Relaxed structures: CdSiN2

In CdSiN2 at 3 GPa, every Si atom was replaced by Ge or Sn. Each began in the structure of CdSiN2, and the atoms and the lattice relaxed at 3 GPa within its symmetry.

CdGeN2 (P3m1), at 3 GPa, relaxed in PBE (VASP) (doubtful):
{"group": "P3m1", "cell": {"a": 3.299, "c": 5.812}, "sites": [["Cd", "1c", "2/3", "1/3", 0.0061], ["Ge", "1a", 0, 0, 0.5215], ["N", "1a", 0, 0, 0.8244], ["N", "1c", "2/3", "1/3", 0.398]]}

CdSnN2 (P3m1), at 3 GPa, relaxed in PBE (VASP):
{"group": "P3m1", "cell": {"a": 3.531, "c": 5.918}, "sites": [["Cd", "1c", "2/3", "1/3", 0.9944], ["N", "1a", 0, 0, 0.8539], ["N", "1c", "2/3", "1/3", 0.3864], ["Sn", "1a", 0, 0, 0.5153]]}
